Relaxed structures: Ca3SiO5

In Ca3SiO5, one Si atom in 4 was replaced by Al or Ge. All runs used one cell of 36 atoms, in which the atoms and the lattice relaxed.

Ca3SiO5 (P63mc), relaxed in r2SCAN:
{"group": "P6_3mc", "cell": {"a": 7.193, "c": 5.464}, "sites": [["Ca", "6c", 0.1511, 0.3023, 0.9961], ["O", "2a", 0, 0, 0.2387], ["O", "2b", "1/3", "2/3", 0.835], ["O", "6c", 0.2095, 0.419, 0.4329], ["Si", "2b", "1/3", "2/3", 0.532]]}

Ca3SiO5 (P63mc), relaxed in r2SCAN+SOC:
{"group": "P6_3mc", "cell": {"a": 7.193, "c": 5.464}, "sites": [["Ca", "6c", 0.1511, 0.3023, 0.9961], ["O", "2a", 0, 0, 0.2387], ["O", "2b", "1/3", "2/3", 0.835], ["O", "6c", 0.2095, 0.4189, 0.4329], ["Si", "2b", "1/3", "2/3", 0.532]]}

Al substituting for Si in Ca3SiO5 (P63mc), 1 in 4, relaxed in r2SCAN:
36
Lattice="7.2901 0 0 -3.645 6.3134 0 0 0 10.5211" pbc="T T T"
Si 3.645 2.104 0.155
O 0 0 1.171
O 3.645 2.104 1.804
O 0 2.535 2.272
O -1.449 5.046 2.272
O 1.449 5.046 2.272
Ca 1.682 0.971 2.568
Ca 5.608 0.971 2.568
Ca 3.645 4.371 2.568
Al 0 4.209 2.798
O 0 0 3.875
O 0 4.209 4.586
O 2.295 1.325 4.964
O 4.995 1.325 4.964
O 3.645 3.664 4.964
Ca 0 1.982 5.173
Ca -1.929 5.323 5.173
Ca 1.929 5.323 5.173
Si 3.645 2.104 5.46
O 0 0 6.489
O 3.645 2.104 7.116
O 0 2.646 7.567
O -1.353 4.99 7.567
O 1.353 4.99 7.567
Ca 1.684 0.972 7.826
Ca 5.606 0.972 7.826
Ca 3.645 4.369 7.826
Si 0 4.209 8.063
O 0 0 9.106
O 0 4.209 9.716
O 2.296 1.326 10.16
O 4.994 1.326 10.16
O 3.645 3.662 10.16
Ca 0 1.963 10.498
Ca -1.945 5.332 10.498
Ca 1.945 5.332 10.498

Al substituting for Si in Ca3SiO5 (P63mc), 1 in 4, relaxed in PBEsol:
36
Lattice="7.2628 0 0 -3.6314 6.2898 0 0 0 10.4772" pbc="T T T"
Si 3.631 2.097 0.153
O 0 0 1.166
O 3.631 2.097 1.809
O 0 2.514 2.256
O -1.454 5.033 2.256
O 1.454 5.033 2.256
Ca 1.674 0.966 2.56
Ca 5.589 0.966 2.56
Ca 3.631 4.357 2.56
Al 0 4.193 2.785
O 0 0 3.862
O 0 4.193 4.578
O 2.275 1.313 4.937
O 4.988 1.313 4.937
O 3.631 3.663 4.937
Ca 0 1.973 5.155
Ca -1.923 5.303 5.155
Ca 1.923 5.303 5.155
Si 3.631 2.097 5.437
O 0 0 6.464
O 3.631 2.097 7.099
O 0 2.623 7.528
O -1.359 4.978 7.528
O 1.359 4.978 7.528
Ca 1.676 0.967 7.796
Ca 5.587 0.967 7.796
Ca 3.631 4.355 7.796
Si 0 4.193 8.027
O 0 0 9.068
O 0 4.193 9.686
O 2.277 1.314 10.112
O 4.986 1.314 10.112
O 3.631 3.661 10.112
Ca 0 1.953 10.456
Ca -1.94 5.313 10.456
Ca 1.94 5.313 10.456

Al substituting for Si in Ca3SiO5 (P63mc), 1 in 4, relaxed in r2SCAN+SOC:
36
Lattice="7.2897 0 0 -3.6448 6.3131 0 0 0 10.5213" pbc="T T T"
Si 3.645 2.104 0.155
O 0 0 1.171
O 3.645 2.104 1.804
O 0 2.535 2.272
O -1.449 5.045 2.272
O 1.449 5.045 2.272
Ca 1.682 0.971 2.568
Ca 5.608 0.971 2.568
Ca 3.645 4.371 2.568
Al 0 4.209 2.798
O 0 0 3.875
O 0 4.209 4.586
O 2.295 1.325 4.964
O 4.995 1.325 4.964
O 3.645 3.663 4.964
Ca 0 1.981 5.173
Ca -1.929 5.322 5.173
Ca 1.929 5.322 5.173
Si 3.645 2.104 5.461
O 0 0 6.489
O 3.645 2.104 7.117
O 0 2.646 7.568
O -1.353 4.99 7.568
O 1.353 4.99 7.568
Ca 1.684 0.972 7.826
Ca 5.606 0.972 7.826
Ca 3.645 4.369 7.826
Si 0 4.209 8.064
O 0 0 9.106
O 0 4.209 9.717
O 2.296 1.326 10.161
O 4.993 1.326 10.161
O 3.645 3.662 10.161
Ca 0 1.963 10.498
Ca -1.945 5.332 10.498
Ca 1.945 5.332 10.498

Ge substituting for Si in Ca3SiO5 (P63mc), 1 in 4, relaxed in r2SCAN:
36
Lattice="7.2287 0 0 -3.6143 6.2602 0 0 0 10.9634" pbc="T T T"
Si 3.614 2.087 0.163
O 0 0 1.291
O 3.614 2.087 1.821
O 0 2.535 2.317
O -1.419 4.993 2.317
O 1.419 4.993 2.317
Ca 1.633 0.943 2.714
Ca 5.595 0.943 2.714
Ca 3.614 4.374 2.714
Ge 0 4.173 2.913
O 0 0 4.059
O 0 4.173 4.688
O 2.274 1.313 5.121
O 4.955 1.313 5.121
O 3.614 3.634 5.121
Ca 0 1.877 5.486
Ca -1.989 5.322 5.486
Ca 1.989 5.322 5.486
Si 3.614 2.087 5.66
O 0 0 6.802
O 3.614 2.087 7.317
O 0 2.625 7.876
O -1.341 4.948 7.876
O 1.341 4.948 7.876
Ca 1.642 0.948 8.21
Ca 5.586 0.948 8.21
Ca 3.614 4.364 8.21
Si 0 4.173 8.413
O 0 0 9.521
O 0 4.173 10.069
O 2.276 1.314 10.581
O 4.952 1.314 10.581
O 3.614 3.632 10.581
Ca 0 1.881 10.922
Ca -1.986 5.32 10.922
Ca 1.986 5.32 10.922

Ge substituting for Si in Ca3SiO5 (P63mc), 1 in 4, relaxed in PBEsol:
36
Lattice="7.1986 0 0 -3.5993 6.2341 0 0 0 10.9364" pbc="T T T"
Si 3.599 2.078 0.161
O 0 0 1.292
O 3.599 2.078 1.826
O 0 2.511 2.301
O -1.424 4.978 2.301
O 1.424 4.978 2.301
Ca 1.625 0.938 2.714
Ca 5.573 0.938 2.714
Ca 3.599 4.358 2.714
Ge 0 4.156 2.904
O 0 0 4.053
O 0 4.156 4.686
O 2.253 1.301 5.1
O 4.945 1.301 5.1
O 3.599 3.632 5.1
Ca 0 1.867 5.479
Ca -1.983 5.301 5.479
Ca 1.983 5.301 5.479
Si 3.599 2.078 5.645
O 0 0 6.789
O 3.599 2.078 7.308
O 0 2.601 7.847
O -1.347 4.934 7.847
O 1.347 4.934 7.847
Ca 1.634 0.943 8.195
Ca 5.565 0.943 8.195
Ca 3.599 4.348 8.195
Si 0 4.156 8.39
O 0 0 9.502
O 0 4.156 10.052
O 2.256 1.302 10.546
O 4.943 1.302 10.546
O 3.599 3.629 10.546
Ca 0 1.871 10.9
Ca -1.979 5.299 10.9
Ca 1.979 5.299 10.9

Ge substituting for Si in Ca3SiO5 (P63mc), 1 in 4, relaxed in r2SCAN+SOC:
36
Lattice="7.2284 0 0 -3.6142 6.26 0 0 0 10.9632" pbc="T T T"
Si 3.614 2.087 0.163
O 0 0 1.291
O 3.614 2.087 1.821
O 0 2.535 2.317
O -1.418 4.992 2.317
O 1.418 4.992 2.317
Ca 1.633 0.943 2.713
Ca 5.595 0.943 2.713
Ca 3.614 4.374 2.713
Ge 0 4.173 2.913
O 0 0 4.059
O 0 4.173 4.688
O 2.274 1.313 5.121
O 4.954 1.313 5.121
O 3.614 3.634 5.121
Ca 0 1.877 5.486
Ca -1.989 5.322 5.486
Ca 1.989 5.322 5.486
Si 3.614 2.087 5.661
O 0 0 6.802
O 3.614 2.087 7.317
O 0 2.625 7.876
O -1.341 4.948 7.876
O 1.341 4.948 7.876
Ca 1.642 0.948 8.21
Ca 5.586 0.948 8.21
Ca 3.614 4.364 8.21
Si 0 4.173 8.413
O 0 0 9.521
O 0 4.173 10.069
O 2.276 1.314 10.581
O 4.952 1.314 10.581
O 3.614 3.632 10.581
Ca 0 1.881 10.921
Ca -1.986 5.32 10.921
Ca 1.986 5.32 10.921
